Crystal record: Fe2SiO5 (Cmc21)

The starting structure is that of Bi2SiO5 (Cmc21), with Bi replaced by Fe.

VASP relaxed the atoms and the lattice in PBE+U, with PBE PAW potentials (O, Si, Fe_pv), a 520 eV cutoff, Gaussian smearing of 0.05 eV, U = 5.3 eV on Fe d and 5×5×5 k-points along the computed cell's own vectors. r2SCAN was run once at that geometry, with no U, from the same starting spins. The spins are collinear and spin–orbit coupling is left out, so no moment has an orbital part. An atom's moment is the part within a sphere round it, so the atoms' moments needn't add up to the cell's. In a test, such moments on V to Ni lay typically 0.2 to 0.4 μB from measured ordered moments. In a test, a search of spin orders like the one below ended with antiparallel spins for three in four known antiferromagnets, and with parallel ones for seven in eight ferromagnets.

Computing times, on virtual CPUs of a shared server
Method | k-points | Work | Runs | Total CPU time
PBE+U (VASP) | 5×5×5 | 1 cell of 16 atoms, relaxed | 7 | 72 min
r2SCAN (VASP) | 5×5×5 | 1 cell of 16 atoms, fixed geometry | 1 | 31 min
A total includes any relaxation, mostly from another method's geometry, and further runs for band edges, spin states, other properties or references, whose cells and meshes can differ.

The PBE+U formation energy is against the pure elements, each relaxed by the same method but with no U on Fe. It includes the fitted corrections of Wang et al. (2021) that the Materials Project uses: −0.687 eV for each O and −2.256 eV for each Fe. In a test on known compounds, such values lay typically 0.05 eV per atom from measured enthalpies, and over 0.18 in one case of ten. It doesn't show whether the crystal is stable against other compounds.

The crystal is orthorhombic (Cmc21). Its 16-atom cell in extended XYZ format, in Å:
16
Lattice="7.003 -2.3887 0 7.003 2.3887 0 0 0 5.1671" pbc="T T T"
O 3.945 0.139 2.303
O 10.061 -0.139 4.887
O 3.945 -0.139 4.887
O 10.061 0.139 2.303
O 12.664 0.44 1.937
O 1.342 -0.44 4.521
O 7.003 -0.102 3.266
O 7.003 0.102 0.682
O 1.342 0.44 1.937
O 12.664 -0.44 4.521
Si 7.003 -1.017 1.881
Si 7.003 1.017 4.464
Fe 4.428 -1.477 3.515
Fe 9.578 1.477 0.931
Fe 4.428 1.477 0.931
Fe 9.578 -1.477 3.515

Spin moments in μB, in the same order of atoms:
PBE+U: 0.04 −0.04 −0.04 0.04 0.01 −0.01 0.01 −0.01 0.01 −0.01 0.00 0.00 4.24 −4.24 −4.24 4.24
r2SCAN: 0.04 −0.04 −0.04 0.04 0.01 −0.01 0.01 −0.01 0.01 −0.01 0.00 0.00 4.03 −4.03 −4.03 4.03

Net spin moment of the 16-atom cell: PBE+U gives 0.00 μB, r2SCAN gives 0.00 μB
Formation energy: PBE+U gives −2.144 eV/atom
Volume: PBE+U gives 10.80 Å³ per atom

In PBE+U the state given has antiparallel spins that cancel, and a gap at the computed k-points. Its spins started with sizes of 5 μB on Fe. The crystal was first relaxed from a start with parallel spins, and two other patterns of signs were then tried at that geometry. The lower lay 107 meV per atom of Fe below the first state, so it was relaxed in its turn and is the one given. The first had parallel spins, with a net moment of 20.00 μB for this cell. An order that wasn't tried may lie lower. The relaxation kept the symmetry of the atoms and their starting spins. Any distortions of under 0.02 Å were then averaged out.